Crystal record: KYTi2O6 (I-42m)

This crystal was derived from CsLaSn2O6 (I-42m; itself made from BaPbO3 by substitution) by replacing La by Y, then replacing Cs by K, then replacing Sn by Ti.

Structure relaxed by PBEsol in the program GPAW. Also run on that structure: PBE+U (VASP; U = 4.2 eV on Ti d). Relaxed separately: the machine-learned potential MACE-MPA-0+D3(BJ).

Computing times, on virtual CPUs of a shared server
Method | k-points | One run
PBEsol (GPAW) | 7×7×7 | 5.8 min on 2 CPUs
PBE+U (VASP) | 7×7×7 | not given
MACE-MPA-0+D3(BJ) | n/a | under 1 s on 1 CPU
One run is the wall time to compute the 10-atom cell from scratch, at fixed geometry with those k-points, plus any analysis of its bands, orbitals and charges, which differs between methods.

A machine-learned potential finds that this structure, once disturbed, distorts and gains at least 19 meV per atom.

Method | Band gap (eV) | Formation energy (eV/atom) | Volume per atom (Å³) | Harmonic-mean electron mass (m_e)
PBEsol | 2.11 | −3.059 | 11.29 | n/a
PBE+U | 2.66 | n/a | n/a | 1.506
MACE-MPA-0+D3(BJ) | n/a | −3.188 | 11.44 | n/a

In PBEsol the gap is direct; the valence edge is mainly O p; the conduction edge is mainly Ti d. Local-orbital AM05 in the program SIESTA disagrees on the harmonic-mean electron mass, giving 1.120 m_e.

At 0 K, MACE-MPA-0+D3(BJ) finds it unstable, with imaginary vibration at the zone centre (down to 134i cm⁻¹).

The crystal is tetragonal (I-42m). Its primitive cell in POSCAR format:
KYTi2O6
1.0
-2.6778 2.6778 3.9372
2.6778 -2.6778 3.9372
2.6778 2.6778 -3.9372
O Ti K Y
6 2 1 1
Direct
0.4677 0.4677 0.3836
0.9159 0.5323 0
0.5323 0.9159 0
0.0841 0.0841 0.6164
0.5 0 0.5
0 0.5 0.5
0.75 0.25 0.5
0.25 0.75 0.5
0 0 0
0.5 0.5 0